Relaxed structures: MnFePtNi

In MnFePtNi at 3 GPa, every Pt atom was replaced by Co or Pd. Each began in the structure of MnFePtNi, and the atoms and the lattice relaxed at 3 GPa within its symmetry.

MnFePtNi (Pmmm), at 3 GPa, spin-polarized, relaxed in PBEsol (VASP):
{"group": "Pmmm", "cell": {"a": 3.62, "b": 3.641, "c": 3.666}, "sites": [["Fe", "1a", 0, 0, 0], ["Mn", "1f", 0.5, 0.5, 0], ["Ni", "1g", 0, 0.5, 0.5], ["Pt", "1d", 0.5, 0, 0.5]]}

MnFePtNi (Pmmm), at 3 GPa, spin-polarized, relaxed in TPSS (VASP):
{"group": "Pmmm", "cell": {"a": 3.647, "b": 3.678, "c": 3.694}, "sites": [["Fe", "1c", 0, 0, 0.5], ["Mn", "1h", 0.5, 0.5, 0.5], ["Ni", "1e", 0, 0.5, 0], ["Pt", "1b", 0.5, 0, 0]]}

MnFeCoNi (Pmmm), at 3 GPa, spin-polarized, relaxed in PBEsol (VASP):
{"group": "Pmmm", "cell": {"a": 3.454, "b": 3.468, "c": 3.474}, "sites": [["Co", "1d", 0.5, 0, 0.5], ["Fe", "1a", 0, 0, 0], ["Mn", "1g", 0, 0.5, 0.5], ["Ni", "1f", 0.5, 0.5, 0]]}

MnFePdNi (Pmmm), at 3 GPa, spin-polarized, relaxed in PBEsol (VASP):
{"group": "Pmmm", "cell": {"a": 3.616, "b": 3.626, "c": 3.654}, "sites": [["Fe", "1a", 0, 0, 0], ["Mn", "1f", 0.5, 0.5, 0], ["Ni", "1g", 0, 0.5, 0.5], ["Pd", "1d", 0.5, 0, 0.5]]}

MnFePdNi (Pmmm), at 3 GPa, spin-polarized, relaxed in TPSS (VASP):
{"group": "Pmmm", "cell": {"a": 3.65, "b": 3.661, "c": 3.678}, "sites": [["Fe", "1c", 0, 0, 0.5], ["Mn", "1h", 0.5, 0.5, 0.5], ["Ni", "1e", 0, 0.5, 0], ["Pd", "1b", 0.5, 0, 0]]}
